Relaxed structures: BaSrTi2O6

Biaxial strain was applied to BaSrTi2O6 in the (0001) plane. Positive strain is tensile. Indices refer to the conventional cell of the ordered crystal (R3m). On the cubic axes of the simpler crystal in which Sr and Ba aren't told apart, (0001) is of the type {111}. The atoms and the rest of the lattice relaxed, so that the only stress is the imposed one.

BaSrTi2O6 (R3m), -0.75% biaxial strain in the (0001) plane, relaxed in PBEsol (VASP):
{"group": "R3m", "cell": {"a": 5.543, "c": 13.758}, "sites": [["Ba", "3a", 0, 0, 0.9989], ["O", "9b", 0.0015, 0.5007, 0.4946], ["O", "9b", 0.1667, 0.3335, 0.3271], ["Sr", "3a", 0, 0, 0.5018], ["Ti", "3a", 0, 0, 0.2526], ["Ti", "3a", 0, 0, 0.7528]]}

BaSrTi2O6 (R3m), +0.75% biaxial strain in the (0001) plane, relaxed in PBEsol (VASP):
{"group": "R3m", "cell": {"a": 5.627, "c": 13.67}, "sites": [["Ba", "3a", 0, 0, 0.9994], ["O", "9b", 0.0013, 0.5006, 0.993], ["O", "9b", 0.0032, 0.5016, 0.4939], ["Sr", "3a", 0, 0, 0.5027], ["Ti", "3a", 0, 0, 0.2541], ["Ti", "3a", 0, 0, 0.7542]]}

BaSrTi2O6 (R3m), +1.5% biaxial strain in the (0001) plane, relaxed in PBEsol (VASP):
{"group": "R3m", "cell": {"a": 5.669, "c": 13.632}, "sites": [["Ba", "3a", 0, 0, 0.9997], ["O", "9b", 0.0022, 0.5011, 0.9926], ["O", "9b", 0.0042, 0.5021, 0.4936], ["Sr", "3a", 0, 0, 0.5031], ["Ti", "3a", 0, 0, 0.2549], ["Ti", "3a", 0, 0, 0.7549]]}

BaSrTi2O6 (R3m), +1.5% biaxial strain in the (0001) plane, other dimensions held, relaxed in PBEsol (VASP):
{"group": "R3m", "cell": {"a": 5.669, "c": 13.716}, "sites": [["Ba", "3a", 0, 0, 0.9999], ["O", "9b", 0.0023, 0.5011, 0.9921], ["O", "9b", 0.0045, 0.5022, 0.4933], ["Sr", "3a", 0, 0, 0.5039], ["Ti", "3a", 0, 0, 0.2554], ["Ti", "3a", 0, 0, 0.7555]]}
